Relaxed structures: PbSnS2

In PbSnS2, every S atom was replaced by Se or Te. Each began in the structure of PbSnS2, and the atoms and the lattice relaxed within its symmetry.

PbSnS2 (R-3m), relaxed in PBEsol (VASP):
{"group": "R-3m", "cell": {"a": 4.116, "c": 20.174}, "sites": [["Pb", "3a", 0, 0, 0], ["S", "6c", 0, 0, 0.247], ["Sn", "3b", 0, 0, 0.5]]}

PbSnS2 (R-3m), relaxed in LDA (SIESTA):
{"group": "R-3m", "cell": {"a": 4.102, "c": 20.11}, "sites": [["Pb", "3a", 0, 0, 0], ["S", "6c", 0, 0, 0.247], ["Sn", "3b", 0, 0, 0.5]]}

PbSnSe2 (R-3m), relaxed in LDA (SIESTA):
{"group": "R-3m", "cell": {"a": 4.254, "c": 20.844}, "sites": [["Pb", "3a", 0, 0, 0], ["Se", "6c", 0, 0, 0.2475], ["Sn", "3b", 0, 0, 0.5]]}

PbSnTe2 (R-3m), relaxed in PBEsol (VASP):
{"group": "R-3m", "cell": {"a": 4.5, "c": 22.089}, "sites": [["Pb", "3a", 0, 0, 0], ["Sn", "3b", 0, 0, 0.5], ["Te", "6c", 0, 0, 0.2473]]}

PbSnTe2 (R-3m), relaxed in LDA (SIESTA):
{"group": "R-3m", "cell": {"a": 4.479, "c": 21.974}, "sites": [["Pb", "3a", 0, 0, 0], ["Sn", "3b", 0, 0, 0.5], ["Te", "6c", 0, 0, 0.2475]]}

PbSnSe2 (R-3m), held on the lattice of PbSnS2, relaxed in PBEsol (VASP):
{"group": "R-3m", "cell": {"a": 4.116, "c": 20.175}, "sites": [["Pb", "3a", 0, 0, 0], ["Se", "6c", 0, 0, 0.2469], ["Sn", "3b", 0, 0, 0.5]]}

PbSnSe2 (R-3m), held on the lattice of PbSnS2, relaxed in LDA (SIESTA):
{"group": "R-3m", "cell": {"a": 4.102, "c": 20.11}, "sites": [["Pb", "3a", 0, 0, 0], ["Se", "6c", 0, 0, 0.2471], ["Sn", "3b", 0, 0, 0.5]]}
